Relaxed structures: ScHf2Zn9

Films of ScHf2Zn9 with (100) faces were cut to different thicknesses. Each has the bulk's composition, and bare surfaces. Indices refer to the conventional cell of the ordered crystal (C2/m). The in-plane lattice was held at the bulk's, and all atoms relaxed.

The (100) surface of ScHf2Zn9 (C2/m), 4.2 Å film, relaxed in r2SCAN:
12
Lattice="8.724 0 0 0 5.1693 0 0 0 15.7965" pbc="T T F"
Zn 1.132 0 6.5
Zn 7.758 1.346 6.644
Zn 7.758 3.824 6.644
Zn 3.505 0 6.883
Hf 4.921 2.585 6.872
Zn 5.9 0 7.898
Sc 1.538 2.585 7.898
Zn 8.295 0 8.914
Hf 6.879 2.585 8.924
Zn 4.042 1.346 9.152
Zn 4.042 3.824 9.152
Zn 1.944 0 9.297

The (100) surface of ScHf2Zn9 (C2/m), 4.2 Å film, relaxed in PBEsol:
12
Lattice="8.6867 0 0 0 5.1334 0 0 0 15.7965" pbc="T T F"
Zn 1.123 0 6.532
Zn 7.711 1.335 6.64
Zn 7.711 3.799 6.64
Zn 3.498 0 6.882
Hf 4.908 2.567 6.878
Zn 5.875 0 7.898
Sc 1.531 2.567 7.898
Zn 8.251 0 8.914
Hf 6.842 2.567 8.918
Zn 4.039 1.335 9.157
Zn 4.039 3.799 9.157
Zn 1.94 0 9.265

The (100) surface of ScHf2Zn9 (C2/m), 8.4 Å film, relaxed in r2SCAN:
24
Lattice="8.724 0 0 0 5.1693 0 0 0 19.9791" pbc="T T F"
Zn 1.076 0 6.557
Zn 7.649 1.353 6.57
Zn 7.649 3.816 6.57
Hf 4.846 2.585 6.863
Zn 3.432 0 7.007
Zn 5.843 0 7.745
Sc 1.548 2.585 7.997
Zn 8.289 0 8.7
Hf 6.947 2.585 9.05
Zn 2.069 0 9.243
Zn 4.252 1.296 9.271
Zn 4.252 3.874 9.271
Zn 0.362 1.289 10.708
Zn 2.546 2.585 10.736
Zn 0.362 3.88 10.708
Hf 6.391 0 10.929
Zn 5.049 2.585 11.279
Sc 3.066 0 11.982
Zn 7.495 2.585 12.234
Zn 1.182 2.585 12.972
Hf 8.492 0 13.116
Zn 5.689 1.232 13.409
Zn 3.538 2.585 13.422
Zn 5.689 3.938 13.409

The (100) surface of ScHf2Zn9 (C2/m), 8.4 Å film, relaxed in PBEsol:
24
Lattice="8.6867 0 0 0 5.1334 0 0 0 19.9791" pbc="T T F"
Zn 1.086 0 6.574
Zn 7.62 1.344 6.582
Zn 7.62 3.79 6.582
Hf 4.848 2.567 6.898
Zn 3.436 0 7.021
Zn 5.83 0 7.773
Sc 1.546 2.567 8.004
Zn 8.258 0 8.703
Hf 6.923 2.567 9.067
Zn 2.062 0 9.242
Zn 4.234 1.285 9.28
Zn 4.234 3.848 9.28
Zn 0.361 1.282 10.699
Zn 2.532 2.567 10.737
Zn 0.361 3.852 10.699
Hf 6.358 0 10.912
Zn 5.023 2.567 11.276
Sc 3.048 0 11.975
Zn 7.451 2.567 12.206
Zn 1.159 2.567 12.958
Hf 8.433 0 13.081
Zn 5.661 1.223 13.397
Zn 3.509 2.567 13.405
Zn 5.661 3.91 13.397

The (100) surface of ScHf2Zn9 (C2/m), 12.5 Å film, relaxed in r2SCAN:
36
Lattice="8.724 0 0 0 5.1693 0 0 0 24.1616" pbc="T T F"
Zn 1.089 0 6.508
Zn 7.66 1.349 6.541
Zn 7.66 3.82 6.541
Hf 4.848 2.585 6.834
Zn 3.429 0 7.038
Zn 5.857 0 7.743
Sc 1.587 2.585 7.985
Zn 8.314 0 8.672
Hf 6.934 2.585 8.996
Zn 2.079 0 9.306
Zn 4.249 1.309 9.274
Zn 4.249 3.86 9.274
Zn 0.336 1.273 10.706
Zn 0.336 3.897 10.706
Zn 2.531 2.585 10.771
Hf 6.371 0 10.851
Zn 5.059 2.585 11.289
Sc 3.076 0 12.081
Zn 7.438 2.585 12.081
Zn 1.093 2.585 12.873
Hf 8.505 0 13.31
Zn 3.621 2.585 13.39
Zn 5.816 1.273 13.456
Zn 5.816 3.897 13.456
Zn 4.073 0 14.856
Zn 1.903 1.309 14.888
Zn 1.903 3.86 14.888
Hf 7.943 2.585 15.166
Zn 6.562 0 15.489
Sc 4.566 2.585 16.177
Zn 0.295 0 16.418
Zn 2.723 0 17.123
Hf 1.304 2.585 17.328
Zn 7.216 1.349 17.621
Zn 7.216 3.82 17.621
Zn 5.063 0 17.654

The (100) surface of ScHf2Zn9 (C2/m), 12.5 Å film, relaxed in PBEsol:
36
Lattice="8.6867 0 0 0 5.1334 0 0 0 24.1616" pbc="T T F"
Zn 1.101 0 6.55
Zn 7.635 1.34 6.574
Zn 7.635 3.793 6.574
Hf 4.854 2.567 6.883
Zn 3.436 0 7.071
Zn 5.846 0 7.783
Sc 1.589 2.567 8.012
Zn 8.285 0 8.695
Hf 6.915 2.567 9.021
Zn 2.076 0 9.322
Zn 4.234 1.299 9.296
Zn 4.234 3.835 9.296
Zn 0.338 1.265 10.715
Zn 0.338 3.869 10.715
Zn 2.524 2.567 10.784
Hf 6.347 0 10.86
Zn 5.041 2.567 11.294
Sc 3.063 0 12.081
Zn 7.406 2.567 12.081
Zn 1.085 2.567 12.868
Hf 8.465 0 13.301
Zn 5.788 1.265 13.447
Zn 3.601 2.567 13.378
Zn 5.788 3.869 13.447
Zn 4.05 0 14.84
Zn 1.892 1.299 14.865
Zn 1.892 3.835 14.865
Hf 7.898 2.567 15.141
Zn 6.528 0 15.466
Sc 4.537 2.567 16.15
Zn 0.28 0 16.379
Zn 2.69 0 17.091
Hf 1.272 2.567 17.279
Zn 5.025 0 17.611
Zn 7.177 1.34 17.588
Zn 7.177 3.793 17.588
